Relaxed structures: Sc6AlN7

In Sc6AlN7, every Al atom was replaced by Ga or In. Each began in the structure of Sc6AlN7, and the atoms and the lattice relaxed within its symmetry.

Sc6AlN7 (R-3), relaxed in PBEsol (our DFT code):
{"group": "R-3", "cell": {"a": 8.265, "c": 7.654}, "sites": [["Al", "3b", 0, 0, 0.5], ["N", "3a", 0, 0, 0], ["N", "18f", 0.0465, 0.2322, 0.6627], ["Sc", "18f", 0.048, 0.2391, 0.1677]]}

Sc6AlN7 (R-3), relaxed in optB86b-vdW (VASP):
{"group": "R-3", "cell": {"a": 8.31, "c": 7.697}, "sites": [["Al", "3b", 0, 0, 0.5], ["N", "3a", 0, 0, 0], ["N", "18f", 0.0465, 0.2318, 0.6624], ["Sc", "18f", 0.048, 0.2391, 0.1677]]}

Sc6GaN7 (R-3), relaxed in PBEsol (our DFT code):
{"group": "R-3", "cell": {"a": 8.304, "c": 7.69}, "sites": [["Ga", "3b", 0, 0, 0.5], ["N", "3a", 0, 0, 0], ["N", "18f", 0.0467, 0.237, 0.6665], ["Sc", "18f", 0.0482, 0.2387, 0.1675]]}

Sc6InN7 (R-3), relaxed in PBEsol (our DFT code):
{"group": "R-3", "cell": {"a": 8.405, "c": 7.787}, "sites": [["In", "3b", 0, 0, 0.5], ["N", "3a", 0, 0, 0], ["N", "18f", 0.0469, 0.2444, 0.6723], ["Sc", "18f", 0.0474, 0.2377, 0.1662]]}

Sc6InN7 (R-3), relaxed in optB86b-vdW (VASP):
{"group": "R-3", "cell": {"a": 8.455, "c": 7.833}, "sites": [["In", "3b", 0, 0, 0.5], ["N", "3a", 0, 0, 0], ["N", "18f", 0.047, 0.2444, 0.6723], ["Sc", "18f", 0.0475, 0.2377, 0.1663]]}
